Pt3S2Se4 (P-3m1)

The starting structure is that of PtSe2 (P-3m1), with 1/3 of the Se replaced by S in one ordered arrangement.

VASP relaxed the cell in PBE+D3(BJ), with PBE PAW potentials (S, Se, Pt), a 450 eV cutoff, Gaussian smearing of 0.1 eV.

Computing times, on virtual CPUs of a shared server
Method | k-points | One run
PBE+D3(BJ) (VASP) | 9×9×2 | 2 min on 1 CPU
r2SCAN+rVV10 (VASP) | 9×9×2 | 9.1 min on 1 CPU
One run is the wall time to compute the 9-atom cell from scratch, at fixed geometry with those k-points, plus any analysis of its bands, orbitals and charges, which differs between methods.

The density of states is a broadened average over interpolated bands, and can be 20% or more from the value at the Fermi level itself. The orbitals' densities at the program's own Fermi level add up to more than the PBE+D3(BJ) density of states. Two such values in three are over 10% too low, and some by half. The formation energy's elemental references include the S8 molecule. The k-mesh alone can make changes of about 3% in the density of states, so its trend here is hardly resolved.

Property | PBE+D3(BJ)
Formation energy (eV/atom) | −0.391
Volume per atom (Å³) | 18.94
Density of states at E_F (states/eV per atom) | 0.18

It has no band gap in PBE+D3(BJ), and the states at the Fermi level are mainly Pt d and Se p. The tight-binding model GFN1-xTB has no result, as it relaxes the parent to another structure.

The crystal is trigonal (P-3m1). Its primitive cell in extended XYZ format, in Å:
9
Lattice="1.8526 0 3.2088 1.8526 0 -3.2088 0 14.335 0" pbc="T T T"
S 1.853 1.059 1.07
S 1.853 13.276 -1.07
Se 1.853 5.85 1.07
Se 1.853 3.518 -1.07
Se 1.853 10.817 1.07
Se 1.853 8.485 -1.07
Pt 0 12.109 0
Pt 0 2.226 0
Pt 0 7.167 0